MnFeSe2F2 (Pm)

This crystal was derived from MnSeF (P3m1) by replacing 50% of the Mn by Fe in an ordered pattern.

We optimised the atoms and lattice with plane-wave rev-vdW-DF2 in VASP, keeping the symmetry. We then ran r2SCAN+rVV10 (VASP) and r2SCAN-L (VASP) on the result.

Computing times, on virtual CPUs of a shared Intel Xeon server
Method | k-points | One run
rev-vdW-DF2 (VASP) | 7×11×7 | 2.8 min on 16 CPUs
r2SCAN+rVV10 (VASP) | 7×11×7 | 12 min on 8 CPUs
r2SCAN-L (VASP) | 7×11×7 | 7.9 min on 8 CPUs
One run is the wall time to compute the 6-atom cell from scratch, at fixed geometry with those k-points, plus any analysis of its bands, orbitals and charges, which differs between methods.

The formation energy's elemental references include antiferromagnetic fcc Mn. r2SCAN-L is an orbital-free form of r2SCAN, which takes the density's Laplacian in place of the kinetic energy density. The density of states is a broadened average over interpolated bands, and can be 20% or more from the value at the Fermi level itself. The spins were started parallel, and another order may lie lower.

{"space_group": "Pm (No. 6)", "abc_angstrom": [5.45, 3.238, 5.661], "angles": [90, 90.09, 90], "sites": [["F", "1a", 0.1774, 0, 0.6728], ["F", "1b", 0.1801, 0.5, 0.1591], ["Mn", "1a", 0.998, 0, 0.9981], ["Fe", "1b", 0.9755, 0.5, 0.5011], ["Se", "1b", 0.6984, 0.5, 0.8366], ["Se", "1a", 0.7022, 0, 0.3323]]}

Formation energy (eV/atom): rev-vdW-DF2 gives −1.046
Spin moment per atom (μB): rev-vdW-DF2 gives 1.09, r2SCAN+rVV10 gives 1.32, r2SCAN-L gives 1.22
Volume per atom (Å³): rev-vdW-DF2 gives 16.65
Density of states at E_F (states/eV per atom): rev-vdW-DF2 gives 0.90, r2SCAN+rVV10 gives 0.44, r2SCAN-L gives 0.74

It has no band gap in rev-vdW-DF2, and the states at the Fermi level are mainly Fe d. The hybrid HSE06 in the program VASP has no result, as it failed a test of convergence. PBEsol+DMFT in the program w2dynamics has no result, as it moved more charge than its fixed density allows.